Relaxed structures: NaF

The crystal structure of NaF was changed from rocksalt to zinc blende or wurtzite. The composition was held, and the atoms and the lattice relaxed within each structure's symmetry.

NaF (F-43m), relaxed in LDA (GPAW):
{"group": "F-43m", "cell": {"a": 4.975}, "sites": [["F", "4d", 0.25, 0.25, 0.75], ["Na", "4a", 0, 0, 0]]}

NaF (P63/mmc), relaxed in LDA (GPAW):
{"group": "P6_3/mmc", "cell": {"a": 3.801, "c": 4.472}, "sites": [["F", "2c", "1/3", "2/3", 0.25], ["Na", "2d", "1/3", "2/3", 0.75]]}
